Relaxed structures: B5As3Sb2

In B5As3Sb2, one Sb atom in 6 was replaced by Se, Sn or Te. All runs used one cell of 30 atoms, in which the atoms and the lattice relaxed.

Se substituting for Sb in B5As3Sb2 (C2), 1 in 6, relaxed in r2SCAN:
30
Lattice="-5.5 0.009 -5.5341 5.5206 -0.0004 -5.5547 5.5167 -7.4305 -0.0045" pbc="T T T"
As 2.247 -4.435 -9.996
Sb 4.433 -6.929 -8.906
B 2.787 -5.515 -8.311
B 2.716 -0.594 -8.307
Se 1.132 -1.959 -7.741
B 4.916 -3.222 -7.071
B -0.548 -0.762 -7.114
As 8.797 -6.949 -6.615
As 3.308 -4.445 -6.626
As -2.173 -1.985 -6.627
B 7.192 -5.767 -6.004
B 1.671 -3.286 -6.037
B -3.797 -0.81 -6.01
As 5.539 -6.958 -5.554
As -0.005 -4.465 -5.566
As 5.541 -1.98 -5.532
B 3.852 -5.78 -5.084
B -1.66 -3.298 -5.079
B 3.841 -0.826 -5.09
As 2.215 -6.937 -4.466
As 2.206 -1.969 -4.491
B 0.64 -5.674 -4.012
B 6.159 -3.186 -3.958
B 0.61 -0.737 -3.992
Sb 4.408 -4.445 -3.343
Sb -1.128 -1.987 -3.325
B 2.756 -3.043 -2.795
Sb 6.64 -6.93 -2.206
Sb 1.127 -4.449 -2.195
B 4.879 -5.719 -1.566

Se substituting for Sb in B5As3Sb2 (C2), 1 in 6, relaxed in PBEsol:
30
Lattice="-5.4751 0.0083 -5.5084 5.4963 -0.0007 -5.5296 5.4918 -7.3978 -0.0055" pbc="T T T"
As 2.238 -4.416 -9.949
Sb 4.415 -6.9 -8.867
B 2.777 -5.49 -8.273
B 2.694 -0.597 -8.264
Se 1.129 -1.954 -7.704
B -0.537 -0.767 -7.084
B 4.895 -3.209 -7.034
As 8.755 -6.919 -6.584
As 3.292 -4.425 -6.595
As -2.162 -1.977 -6.598
B 7.159 -5.742 -5.973
B 1.659 -3.263 -6.024
B -3.778 -0.809 -5.981
As 5.514 -6.926 -5.532
As -0.005 -4.444 -5.544
As 5.519 -1.97 -5.504
B 3.834 -5.757 -5.064
B -1.653 -3.285 -5.058
B 3.825 -0.825 -5.068
As 2.194 -1.96 -4.475
As 2.206 -6.909 -4.446
B 0.64 -5.648 -3.998
B 0.606 -0.733 -3.974
B 6.138 -3.164 -3.928
Sb 4.389 -4.425 -3.33
Sb -1.125 -1.98 -3.308
B 2.743 -3.027 -2.786
Sb 6.611 -6.9 -2.196
Sb 1.123 -4.432 -2.185
B 4.853 -5.695 -1.559

Sn substituting for Sb in B5As3Sb2 (C2), 1 in 6, relaxed in r2SCAN:
30
Lattice="-5.5306 0.0002 -5.5642 5.5445 -0.0002 -5.5781 5.5378 -7.4533 -0.007" pbc="T T T"
Sb 4.427 -6.966 -8.928
B 2.777 -5.534 -8.365
B 2.785 -0.554 -8.368
Sn 1.135 -1.991 -7.783
B 4.919 -3.225 -7.143
B -0.623 -0.739 -7.114
As 8.862 -6.965 -6.671
As 3.317 -4.469 -6.654
As -2.211 -1.983 -6.641
B 7.236 -5.802 -6.052
B 1.692 -3.312 -6.033
B -3.85 -0.83 -6.029
As 5.543 -6.976 -5.58
As 0.016 -4.487 -5.565
As 5.542 -2.016 -5.579
B 3.861 -5.787 -5.109
B -1.679 -3.313 -5.101
B 3.859 -0.831 -5.11
As 2.234 -6.957 -4.491
As 7.76 -4.476 -4.508
As 2.23 -2 -4.499
B 0.622 -5.72 -4.011
B 6.168 -3.231 -4.037
B 0.63 -0.75 -4.019
Sb 4.426 -4.459 -3.367
Sb -1.133 -1.978 -3.364
B 2.776 -3.044 -2.781
Sb 6.665 -6.956 -2.217
Sb 1.127 -4.467 -2.211
B 4.923 -5.707 -1.557

Sn substituting for Sb in B5As3Sb2 (C2), 1 in 6, relaxed in PBEsol:
30
Lattice="-5.5057 0.0004 -5.5404 5.5201 -0.0003 -5.5548 5.5134 -7.4212 -0.0072" pbc="T T T"
Sb 4.407 -6.937 -8.891
B 2.765 -5.507 -8.329
B 2.774 -0.549 -8.334
Sn 1.131 -1.984 -7.749
B 4.896 -3.211 -7.113
B -0.621 -0.736 -7.082
As 8.822 -6.936 -6.642
As 3.302 -4.45 -6.625
As -2.201 -1.974 -6.611
B 7.204 -5.779 -6.025
B 1.685 -3.301 -6.005
B -3.834 -0.827 -6.001
As 5.519 -6.943 -5.556
As 5.517 -2.005 -5.555
As 0.016 -4.466 -5.542
B 3.845 -5.764 -5.089
B -1.671 -3.301 -5.081
B 3.843 -0.829 -5.091
As 2.224 -6.927 -4.474
As 7.726 -4.456 -4.49
As 2.22 -1.991 -4.482
B 0.62 -5.695 -3.995
B 6.142 -3.218 -4.022
B 0.629 -0.747 -4.003
Sb 4.405 -4.44 -3.353
Sb -1.128 -1.97 -3.351
B 2.764 -3.028 -2.769
Sb 6.636 -6.928 -2.207
Sb 1.123 -4.448 -2.2
B 4.9 -5.683 -1.55

Te substituting for Sb in B5As3Sb2 (C2), 1 in 6, relaxed in r2SCAN:
30
Lattice="-5.5232 0.0044 -5.5595 5.5492 0.0001 -5.5854 5.5391 -7.4697 -0.01" pbc="T T T"
Sb 4.435 -6.956 -8.955
B 2.788 -5.541 -8.36
B 2.809 -0.545 -8.377
Te 1.144 -1.983 -7.782
B 4.934 -3.238 -7.131
B -0.625 -0.724 -7.118
As 8.863 -6.969 -6.657
As 3.337 -4.482 -6.659
As -2.21 -1.996 -6.644
B 7.234 -5.807 -6.054
B 1.704 -3.345 -6.01
B -3.832 -0.824 -6.033
As 5.559 -6.983 -5.574
As 0.001 -4.503 -5.573
As 5.552 -1.998 -5.589
B 3.867 -5.81 -5.115
B -1.67 -3.318 -5.103
B 3.863 -0.833 -5.117
As 2.23 -6.965 -4.507
As 7.783 -4.485 -4.51
As 2.234 -1.983 -4.494
B 6.163 -3.256 -4.056
B 0.638 -5.72 -4.018
B 0.631 -0.743 -4.017
Sb 4.412 -4.481 -3.366
Sb -1.107 -1.995 -3.36
B 2.774 -3.056 -2.794
Sb 6.669 -6.967 -2.222
Sb 1.131 -4.474 -2.208
B 4.918 -5.735 -1.569

Te substituting for Sb in B5As3Sb2 (C2), 1 in 6, relaxed in PBEsol:
30
Lattice="-5.498 0.0015 -5.5356 5.5241 0.0009 -5.5616 5.5114 -7.4355 -0.0114" pbc="T T T"
Sb 4.413 -6.928 -8.919
B 2.775 -5.516 -8.324
B 2.792 -0.542 -8.339
Te 1.139 -1.977 -7.748
B 4.909 -3.223 -7.098
B -0.62 -0.725 -7.087
As 8.82 -6.938 -6.629
As 3.32 -4.463 -6.631
As -2.2 -1.99 -6.615
B 7.198 -5.781 -6.025
B 1.693 -3.329 -5.986
B -3.815 -0.824 -6.005
As 5.532 -6.95 -5.553
As -0.001 -4.483 -5.551
As 5.527 -1.987 -5.565
B 3.848 -5.787 -5.096
B -1.663 -3.307 -5.084
B 3.845 -0.831 -5.097
As 2.218 -6.935 -4.491
As 7.747 -4.464 -4.493
As 2.222 -1.974 -4.477
B 0.635 -5.694 -4.004
B 6.136 -3.238 -4.036
B 0.628 -0.739 -4.001
Sb 4.39 -4.462 -3.354
Sb -1.104 -1.988 -3.346
B 2.759 -3.039 -2.784
Sb 6.638 -6.936 -2.213
Sb 1.125 -4.456 -2.2
B 4.891 -5.709 -1.563
